Relaxed structures: MnFe14Al

A uniaxial stress strained MnFe14Al along [001]. Positive strain is tensile. Indices refer to the conventional cell of the ordered crystal (Cmmm). The atoms and the rest of the lattice relaxed, so that the only stress is the imposed one.

MnFe14Al (Cmmm), +0.5% uniaxial strain along [001], spin-polarized, relaxed in PBEsol (VASP):
{"group": "Cmmm", "cell": {"a": 5.583, "b": 7.911, "c": 7.946}, "sites": [["Al", "2b", 0, 0.5, 0], ["Fe", "2c", 0, 0.5, 0.5], ["Fe", "2d", 0, 0, 0.5], ["Fe", "4e", 0.25, 0.25, 0], ["Fe", "4f", 0.25, 0.25, 0.5], ["Fe", "8n", 0, 0.2524, 0.2481], ["Fe", "8o", 0.2451, 0, 0.2537], ["Mn", "2a", 0, 0, 0]]}

MnFe14Al (Cmmm), +1% uniaxial strain along [001], spin-polarized, relaxed in PBEsol (VASP):
{"group": "Cmmm", "cell": {"a": 5.567, "b": 7.913, "c": 7.985}, "sites": [["Al", "2b", 0, 0.5, 0], ["Fe", "2c", 0, 0.5, 0.5], ["Fe", "2d", 0, 0, 0.5], ["Fe", "4e", 0.25, 0.25, 0], ["Fe", "4f", 0.25, 0.25, 0.5], ["Fe", "8n", 0, 0.2524, 0.248], ["Fe", "8o", 0.2452, 0, 0.2537], ["Mn", "2a", 0, 0, 0]]}

MnFe14Al (Cmmm), +1.5% uniaxial strain along [001], spin-polarized, relaxed in PBEsol (VASP):
{"group": "Cmmm", "cell": {"a": 5.553, "b": 7.915, "c": 8.025}, "sites": [["Al", "2b", 0, 0.5, 0], ["Fe", "2c", 0, 0.5, 0.5], ["Fe", "2d", 0, 0, 0.5], ["Fe", "4e", 0.25, 0.25, 0], ["Fe", "4f", 0.25, 0.25, 0.5], ["Fe", "8n", 0, 0.2524, 0.248], ["Fe", "8o", 0.2453, 0, 0.2538], ["Mn", "2a", 0, 0, 0]]}

MnFe14Al (Cmmm), +1.5% uniaxial strain along [001], other dimensions held, spin-polarized, relaxed in PBEsol (VASP):
{"group": "Cmmm", "cell": {"a": 5.599, "b": 7.909, "c": 8.025}, "sites": [["Al", "2b", 0, 0.5, 0], ["Fe", "2c", 0, 0.5, 0.5], ["Fe", "2d", 0, 0, 0.5], ["Fe", "4e", 0.25, 0.25, 0], ["Fe", "4f", 0.25, 0.25, 0.5], ["Fe", "8n", 0, 0.2524, 0.248], ["Fe", "8o", 0.245, 0, 0.2537], ["Mn", "2a", 0, 0, 0]]}
